Be4SiGe3As4P4 (Cm)

This crystal was modelled from BeGeAs2 (R3m; itself made from AlAs by substitution) by replacing 50% of the As by P in an ordered pattern, then replacing 25% of the Ge by Si in an ordered pattern.

The geometry is from PBE (GPAW, 350 eV cutoff) under symmetry constraints. Values from the machine-learned potential SevenNet-0 follow a separate relaxation.

Computing times, on virtual CPUs of a shared server
Method | k-points | One run
PBE (GPAW) | 5×5×5 | 3.5 min on 2 CPUs
SevenNet-0 | n/a | under 1 s on 1 CPU
One run is the wall time to compute the 16-atom cell from scratch, at fixed geometry with those k-points, plus any analysis of its bands, orbitals and charges, which differs between methods.

The crystal is monoclinic (Cm). Its primitive cell in extended XYZ format, in Å:
16
Lattice="-3.7643 2.1733 -6.1304 -3.7712 -2.1717 6.1352 -0.0049 4.3518 6.1352" pbc="T T T"
Be -3.72 4.326 5.925
Be -5.607 1.058 5.925
Be -0.054 0.031 -0.087
Be -1.941 1.121 6.064
Si -1.912 1.104 -2.945
Ge -3.794 2.19 3.215
Ge -5.625 1.069 -2.916
Ge -3.738 4.337 -2.916
P -1.884 1.088 -0.71
P -3.775 2.179 5.523
P -3.733 2.155 -3.957
P -5.656 3.265 2.167
As -5.65 1.087 -0.523
As -3.767 4.35 -0.523
As -1.881 3.3 2.103
As -3.799 -0.021 2.103

Be has 2 As at 2.25 to 2.32 and 2 P at 2.18 to 2.26 Å; Si has 2 As at 2.41 and 2 P at 2.24 to 2.33 Å; Ge has 2 As at 2.39 to 2.48 and 2 P at 2.31 to 2.42 Å.

Method | Volume per atom (Å³) | Bulk modulus (GPa)
PBE | 18.85 | n/a
SevenNet-0 | 18.66 | 68

It has no band gap in PBE.

At 0 K, SevenNet-0 finds no imaginary vibration at the zone centre.